Monoclinic Ba2Au6AgZn from first principles

The starting structure is a calculated one from the Alexandria database (agm004931056).

PBEsol: plane-wave DFT, gave the structure
r2SCAN: meta-GGA DFT, relaxed for itself

Computing times, on virtual CPUs of a shared AMD EPYC server
Method | k-points | One run
PBEsol | 6×6×5 | 84 s on 1 CPU
r2SCAN | 6×6×5 | 92 s on 1 CPU
HSE06 | 6×6×5 | 62 s on 8 CPUs
HSE12s | 6×6×5 | 78 s on 8 CPUs
One run is the wall time to compute the 10-atom cell from scratch, at fixed geometry with those k-points, plus any analysis of its bands, orbitals and charges, which differs between methods.

PBEsol: This metal's shear constants change too much with the k-mesh or smearing to give. The density of states is a broadened average over interpolated bands, and can be 20% or more from the value at the Fermi level itself.

The crystal is monoclinic (C2/m). Its primitive cell in JSON:
{"lattice_angstrom": [[5.9237, -3.4467, 0.2561], [5.9237, 3.4467, 0.2561], [-4.0541, 0.0, 5.8248]], "species": ["Zn", "Ag", "Ba", "Ba", "Au", "Au", "Au", "Au", "Au", "Au"], "fractional": [[0.5, 0.5, 0.5], [0.0, 0.0, 0.0], [0.2816, 0.2816, 0.8457], [0.7184, 0.7184, 0.1543], [0.2555, 0.2555, 0.3462], [0.7445, 0.7445, 0.6538], [0.8491, 0.26, 0.3606], [0.1509, 0.74, 0.6394], [0.74, 0.1509, 0.6394], [0.26, 0.8491, 0.3606]]}

The machine-learned potential MACE-MPA-0 relaxes the crystal into a higher symmetry, or very nearly so.

Formation energy (eV/atom): PBEsol gives −0.386, r2SCAN gives −0.486
Volume per atom (Å³): PBEsol gives 24.50, r2SCAN gives 25.28
Bulk modulus (GPa): r2SCAN gives 63
Density of states at E_F (states/eV per atom): PBEsol gives 0.36, r2SCAN gives 0.33
Highest phonon at Γ (cm⁻¹): PBEsol gives 261, r2SCAN gives 251

It has no band gap in PBEsol. It has none in HSE06 or HSE12s either.